Relaxed structures: ScZrTiAl

Films of ScZrTiAl with (100) faces were cut to different thicknesses. Each has the bulk's composition, and bare surfaces. Indices refer to the conventional cell of the ordered crystal (P4/nmm). On the tetragonal axes of the simpler crystal in which Al and Zr aren't told apart, (100) is of the type {110}. The in-plane lattice was held at the bulk's, and all atoms relaxed.

The (100) surface of ScZrTiAl (P4/nmm), 4.2 Å film, relaxed in r2SCAN:
8
Lattice="4.1965 0 0 0 8.9326 0 0 0 15.0797" pbc="T T F"
Zr 0 6.504 6.345
Sc 2.098 0.243 6.497
Ti 2.098 4.228 6.673
Al 0 2.301 6.955
Al 2.098 6.631 8.124
Ti 0 4.705 8.407
Sc 0 8.69 8.583
Zr 2.098 2.429 8.735

The (100) surface of ScZrTiAl (P4/nmm), 4.2 Å film, relaxed in PBEsol:
8
Lattice="4.1594 0 0 0 8.788 0 0 0 15.0797" pbc="T T F"
Zr 0 6.385 6.398
Sc 2.08 0.207 6.487
Ti 2.08 4.174 6.67
Al 0 2.253 6.878
Al 2.08 6.535 8.202
Ti 0 4.614 8.409
Sc 0 8.581 8.593
Zr 2.08 2.403 8.681

The (100) surface of ScZrTiAl (P4/nmm), 4.2 Å film, relaxed in r2SCAN+SOC:
8
Lattice="4.1961 0 0 0 8.9373 0 0 0 15.0797" pbc="T T F"
Zr 0 6.508 6.346
Sc 2.098 0.242 6.497
Ti 2.098 4.231 6.673
Al 0 2.303 6.954
Al 2.098 6.635 8.125
Ti 0 4.706 8.407
Sc 0 8.695 8.583
Zr 2.098 2.43 8.734

The (100) surface of ScZrTiAl (P4/nmm), 6.2 Å film, relaxed in r2SCAN:
12
Lattice="4.1965 0 0 0 8.9326 0 0 0 17.1594" pbc="T T F"
Sc 2.098 0.117 6.33
Zr 0 6.495 6.509
Al 0 2.403 6.604
Ti 2.098 4.385 6.733
Zr 2.098 2.34 8.58
Ti 0 4.606 8.58
Al 2.098 6.622 8.58
Sc 0 8.799 8.58
Ti 2.098 4.385 10.426
Al 0 2.403 10.556
Zr 0 6.495 10.65
Sc 2.098 0.117 10.83

The (100) surface of ScZrTiAl (P4/nmm), 6.2 Å film, relaxed in PBEsol:
12
Lattice="4.1594 0 0 0 8.788 0 0 0 17.1594" pbc="T T F"
Sc 2.08 0.097 6.329
Zr 0 6.398 6.55
Al 0 2.351 6.601
Ti 2.08 4.322 6.767
Zr 2.08 2.282 8.58
Ti 0 4.53 8.58
Al 2.08 6.547 8.58
Sc 0 8.675 8.58
Ti 2.08 4.322 10.393
Al 0 2.351 10.558
Zr 0 6.398 10.61
Sc 2.08 0.097 10.83

The (100) surface of ScZrTiAl (P4/nmm), 6.2 Å film, relaxed in r2SCAN+SOC:
12
Lattice="4.1961 0 0 0 8.9373 0 0 0 17.1594" pbc="T T F"
Sc 2.098 0.117 6.331
Zr 0 6.498 6.509
Al 0 2.405 6.604
Ti 2.098 4.387 6.733
Zr 2.098 2.342 8.58
Ti 0 4.608 8.58
Al 2.098 6.625 8.58
Sc 0 8.803 8.58
Ti 2.098 4.387 10.427
Al 0 2.405 10.556
Zr 0 6.498 10.65
Sc 2.098 0.117 10.829

The (100) surface of ScZrTiAl (P4/nmm), 8.3 Å film, relaxed in r2SCAN:
16
Lattice="4.1965 0 0 0 8.9326 0 0 0 19.239" pbc="T T F"
Sc 2.098 0.111 6.23
Zr 0 6.364 6.464
Al 0 2.387 6.625
Ti 2.098 4.289 6.796
Sc 0 8.829 8.394
Al 2.098 6.583 8.456
Zr 2.098 2.262 8.601
Ti 0 4.502 8.652
Ti 2.098 4.43 10.588
Zr 0 6.671 10.638
Sc 2.098 0.104 10.845
Al 0 2.349 10.783
Ti 0 4.644 12.443
Al 2.098 6.546 12.614
Zr 2.098 2.569 12.775
Sc 0 8.822 13.009

The (100) surface of ScZrTiAl (P4/nmm), 8.3 Å film, relaxed in PBEsol:
16
Lattice="4.1594 0 0 0 8.788 0 0 0 19.239" pbc="T T F"
Sc 2.08 0.084 6.258
Zr 0 6.277 6.525
Al 0 2.345 6.618
Ti 2.08 4.237 6.831
Sc 0 8.69 8.419
Al 2.08 6.501 8.496
Zr 2.08 2.215 8.587
Ti 0 4.439 8.671
Ti 2.08 4.349 10.568
Al 0 2.287 10.743
Zr 0 6.573 10.652
Sc 2.08 0.098 10.82
Ti 0 4.551 12.408
Al 2.08 6.443 12.621
Zr 2.08 2.511 12.714
Sc 0 8.704 12.981

The (100) surface of ScZrTiAl (P4/nmm), 8.3 Å film, relaxed in r2SCAN+SOC:
16
Lattice="4.1961 0 0 0 8.9373 0 0 0 19.239" pbc="T T F"
Sc 2.098 0.113 6.229
Zr 0 6.367 6.464
Al 0 2.388 6.625
Ti 2.098 4.291 6.796
Sc 0 8.833 8.394
Al 2.098 6.586 8.456
Zr 2.098 2.263 8.601
Ti 0 4.505 8.651
Ti 2.098 4.432 10.588
Zr 0 6.675 10.638
Sc 2.098 0.104 10.845
Al 0 2.351 10.783
Ti 0 4.647 12.443
Al 2.098 6.549 12.614
Zr 2.098 2.57 12.775
Sc 0 8.824 13.01

The (100) surface of ScZrTiAl (P4/nmm), 10.4 Å film, relaxed in r2SCAN:
20
Lattice="4.1965 0 0 0 8.9326 0 0 0 21.3187" pbc="T T F"
Sc 2.098 0.131 6.25
Zr 0 6.381 6.46
Al 0 2.446 6.598
Ti 2.098 4.351 6.808
Sc 0 8.856 8.395
Al 2.098 6.617 8.489
Zr 2.098 2.32 8.565
Ti 0 4.558 8.686
Al 0 2.389 10.659
Ti 2.098 4.557 10.659
Zr 0 6.639 10.659
Sc 2.098 8.924 10.659
Ti 0 4.558 12.632
Zr 2.098 2.32 12.754
Al 2.098 6.617 12.83
Sc 0 8.856 12.924
Ti 2.098 4.351 14.511
Al 0 2.446 14.721
Zr 0 6.381 14.859
Sc 2.098 0.131 15.068

The (100) surface of ScZrTiAl (P4/nmm), 10.4 Å film, relaxed in PBEsol:
20
Lattice="4.1594 0 0 0 8.788 0 0 0 21.3187" pbc="T T F"
Sc 2.08 0.096 6.275
Zr 0 6.287 6.53
Al 0 2.395 6.6
Ti 2.08 4.292 6.851
Sc 0 8.72 8.414
Al 2.08 6.53 8.528
Zr 2.08 2.267 8.568
Ti 0 4.487 8.707
Sc 2.08 0.021 10.659
Al 0 2.335 10.659
Ti 2.08 4.468 10.659
Zr 0 6.551 10.659
Ti 0 4.487 12.611
Zr 2.08 2.267 12.75
Al 2.08 6.53 12.791
Sc 0 8.72 12.904
Ti 2.08 4.292 14.467
Al 0 2.395 14.719
Zr 0 6.287 14.788
Sc 2.08 0.096 15.043

The (100) surface of ScZrTiAl (P4/nmm), 10.4 Å film, relaxed in r2SCAN+SOC:
20
Lattice="4.1961 0 0 0 8.9373 0 0 0 21.3187" pbc="T T F"
Sc 2.098 0.132 6.251
Zr 0 6.384 6.46
Al 0 2.448 6.598
Ti 2.098 4.354 6.808
Sc 0 8.86 8.395
Al 2.098 6.62 8.489
Zr 2.098 2.321 8.565
Ti 0 4.56 8.686
Al 0 2.391 10.659
Ti 2.098 4.559 10.659
Zr 0 6.642 10.659
Sc 2.098 8.928 10.659
Ti 0 4.56 12.633
Zr 2.098 2.321 12.753
Al 2.098 6.62 12.83
Sc 0 8.86 12.924
Ti 2.098 4.354 14.511
Al 0 2.448 14.721
Zr 0 6.384 14.859
Sc 2.098 0.132 15.068
